Relaxed structures: NbWCr2

In NbWCr2, one W atom in 8 was replaced by Mo or Hf. All runs used one cell of 32 atoms, in which the atoms and the lattice relaxed.

NbWCr2 (P4/mmm), relaxed in HSE06:
{"group": "P4/mmm", "cell": {"a": 4.292, "c": 3.033}, "sites": [["Cr", "2e", 0, 0.5, 0.5], ["Nb", "1a", 0, 0, 0], ["W", "1c", 0.5, 0.5, 0]]}

NbWCr2 (P4/mmm), relaxed in HSE03:
{"group": "P4/mmm", "cell": {"a": 4.294, "c": 3.034}, "sites": [["Cr", "2e", 0, 0.5, 0.5], ["Nb", "1a", 0, 0, 0], ["W", "1c", 0.5, 0.5, 0]]}

Mo substituting for W in NbWCr2 (P4/mmm), 1 in 8, relaxed in r2SCAN:
{"group": "I4/mmm", "cell": {"a": 8.615, "c": 12.176}, "sites": [["Cr", "16n", 0, 0.2498, 0.1249], ["Cr", "16n", 0, 0.2501, 0.375], ["Mo", "2a", 0, 0, 0], ["Nb", "8f", 0.25, 0.25, 0.25], ["Nb", "8h", 0.2498, 0.2498, 0.5], ["W", "2b", 0, 0, 0.5], ["W", "4c", 0, 0.5, 0], ["W", "4d", 0, 0.5, 0.25], ["W", "4e", 0, 0, 0.2504]]}

Mo substituting for W in NbWCr2 (P4/mmm), 1 in 8, relaxed in PBEsol:
{"group": "I4/mmm", "cell": {"a": 8.56, "c": 12.1}, "sites": [["Cr", "16n", 0, 0.2498, 0.1249], ["Cr", "16n", 0, 0.2501, 0.375], ["Mo", "2a", 0, 0, 0], ["Nb", "8f", 0.25, 0.25, 0.25], ["Nb", "8h", 0.2499, 0.2499, 0.5], ["W", "2b", 0, 0, 0.5], ["W", "4c", 0, 0.5, 0], ["W", "4d", 0, 0.5, 0.25], ["W", "4e", 0, 0, 0.2502]]}

Mo substituting for W in NbWCr2 (P4/mmm), 1 in 8, relaxed in HSE06:
{"group": "I4/mmm", "cell": {"a": 8.58, "c": 12.129}, "sites": [["Cr", "16n", 0, 0.2496, 0.1248], ["Cr", "16n", 0, 0.2501, 0.375], ["Mo", "2a", 0, 0, 0], ["Nb", "8f", 0.25, 0.25, 0.25], ["Nb", "8h", 0.2498, 0.2498, 0.5], ["W", "2b", 0, 0, 0.5], ["W", "4c", 0, 0.5, 0], ["W", "4d", 0, 0.5, 0.25], ["W", "4e", 0, 0, 0.2503]]}

Mo substituting for W in NbWCr2 (P4/mmm), 1 in 8, relaxed in HSE03:
{"group": "I4/mmm", "cell": {"a": 8.585, "c": 12.135}, "sites": [["Cr", "16n", 0, 0.2496, 0.1249], ["Cr", "16n", 0, 0.2501, 0.375], ["Mo", "2a", 0, 0, 0], ["Nb", "8f", 0.25, 0.25, 0.25], ["Nb", "8h", 0.2498, 0.2498, 0.5], ["W", "2b", 0, 0, 0.5], ["W", "4c", 0, 0.5, 0], ["W", "4d", 0, 0.5, 0.25], ["W", "4e", 0, 0, 0.2503]]}

Hf substituting for W in NbWCr2 (P4/mmm), 1 in 8, relaxed in r2SCAN:
{"group": "I4/mmm", "cell": {"a": 8.645, "c": 12.222}, "sites": [["Cr", "16n", 0, 0.2488, 0.3757], ["Cr", "16n", 0, 0.2555, 0.1279], ["Hf", "2a", 0, 0, 0], ["Nb", "8f", 0.25, 0.25, 0.25], ["Nb", "8h", 0.2489, 0.2489, 0.5], ["W", "2b", 0, 0, 0.5], ["W", "4c", 0, 0.5, 0], ["W", "4d", 0, 0.5, 0.25], ["W", "4e", 0, 0, 0.2513]]}

Hf substituting for W in NbWCr2 (P4/mmm), 1 in 8, relaxed in PBEsol:
{"group": "I4/mmm", "cell": {"a": 8.592, "c": 12.14}, "sites": [["Cr", "16n", 0, 0.2489, 0.3757], ["Cr", "16n", 0, 0.255, 0.1277], ["Hf", "2a", 0, 0, 0], ["Nb", "8f", 0.25, 0.25, 0.25], ["Nb", "8h", 0.2489, 0.2489, 0.5], ["W", "2b", 0, 0, 0.5], ["W", "4c", 0, 0.5, 0], ["W", "4d", 0, 0.5, 0.25], ["W", "4e", 0, 0, 0.2514]]}

Hf substituting for W in NbWCr2 (P4/mmm), 1 in 8, relaxed in HSE06:
{"group": "I4/mmm", "cell": {"a": 8.613, "c": 12.18}, "sites": [["Cr", "16n", 0, 0.2486, 0.1241], ["Cr", "16n", 0, 0.2559, 0.3718], ["Hf", "2b", 0, 0, 0.5], ["Nb", "8f", 0.25, 0.25, 0.25], ["Nb", "8h", 0.2488, 0.2488, 0], ["W", "2a", 0, 0, 0], ["W", "4c", 0, 0.5, 0], ["W", "4d", 0, 0.5, 0.25], ["W", "4e", 0, 0, 0.2485]]}

Hf substituting for W in NbWCr2 (P4/mmm), 1 in 8, relaxed in HSE03:
{"group": "I4/mmm", "cell": {"a": 8.617, "c": 12.184}, "sites": [["Cr", "16n", 0, 0.2486, 0.3759], ["Cr", "16n", 0, 0.2559, 0.1282], ["Hf", "2a", 0, 0, 0], ["Nb", "8f", 0.25, 0.25, 0.25], ["Nb", "8h", 0.2488, 0.2488, 0.5], ["W", "2b", 0, 0, 0.5], ["W", "4c", 0, 0.5, 0], ["W", "4d", 0, 0.5, 0.25], ["W", "4e", 0, 0, 0.2515]]}
